Orthorhombic Ca2CdZnSe2S2 from first principles

This crystal was built from Mg2CdZnSe4 (I-42m) by replacing Mg by Ca, then rearranging the Zn and Cd atoms into a pattern of space group Pmm2, then making a 1 + 1 superlattice of Se and S (100) planes ({100} on the underlying tetragonal axes).

VASP relaxed the cell in HSE06, with PBE PAW potentials (S, Ca_sv, Zn, Se, Cd), a 450 eV cutoff, Gaussian smearing of 0.02 eV, 25% exact exchange screened at 0.2 1/Å, and energies, forces and stresses corrected to twice the k-points along each axis by r2SCAN's change. A copy was also relaxed with r2SCAN (VASP).

Computing times, on virtual CPUs of a shared AMD EPYC server
Method | k-points | One run
HSE06 (VASP) | 4×3×2 | not given
r2SCAN (VASP) | 6×4×3 | not given
GLLB-SC (GPAW) | 6×4×3 | 5.8 min on 2 CPUs
SCAN0 (VASP) | 4×2×2 | not given
One run is the wall time to compute the 8-atom cell from scratch, at fixed geometry with those k-points, plus any analysis of its bands, orbitals and charges, which differs between methods. Semilocal runs correct the energies, forces and stresses of HSE06 (VASP) for a coarse k-mesh, and a single run's time leaves them out.

The formation energy's elemental references include the S8 molecule. The HSE06 k-mesh is coarse, which can put its gap about 0.05 eV off.

The crystal is orthorhombic (Pmm2). Its primitive cell in extended XYZ format, in Å:
8
Lattice="0 0 -4.3391 0 -6.1734 0 -8.5153 0 0" pbc="T T T"
Ca -2.048 -3.181 -2.17
Ca -6.467 -3.181 -2.17
Zn 0 -6.102 0
Cd -4.258 -6.114 0
S -2.012 -4.793 0
S -6.503 -4.793 0
Se 0 -1.238 -2.17
Se -4.258 -1.463 -2.17

Band gap (eV): HSE06 gives 2.67, r2SCAN gives 2.09
Formation energy (eV/atom): HSE06 gives −1.344, r2SCAN gives −1.396
Volume per atom (Å³): HSE06 gives 28.51, r2SCAN gives 28.32
Harmonic-mean electron mass (m_e): r2SCAN gives 0.244

In HSE06 the gap is indirect; the conduction edge is mainly Cd s, Zn s and S s. SCAN0 typically makes a semiconductor's gap 0.7 eV too wide. The hybrid SCAN0 in the program VASP disagrees on the band gap, giving 3.52 eV. Local-orbital LDA in the program PySCF disagrees on the band gap, giving 1.40 eV.

At 0 K, the machine-learned potential PET-MAD-S 1.6+D3(BJ) finds it unstable against strain.